Relaxed structures: Pr2O2Se

Films of Pr2O2Se with (11-20) faces were cut to different thicknesses. Each has the bulk's composition, and bare surfaces. The in-plane lattice was held at the bulk's, and all atoms relaxed.

The (11-20) surface of Pr2O2Se (P-3m1), 3.9 Å film, spin-polarized, relaxed in PBEsol:
10
Lattice="6.9275 0 0 0 6.7749 0 0 0 14.9558" pbc="T T F"
Se 0 3.387 6.332
O 2.659 1.063 6.598
O 4.269 5.712 6.598
Pr 4.926 1.089 6.73
Pr 2.002 5.686 6.73
Pr 2.002 2.299 8.226
Pr 4.926 4.476 8.226
O 4.269 2.324 8.358
O 2.659 4.451 8.358
Se 0 0 8.623
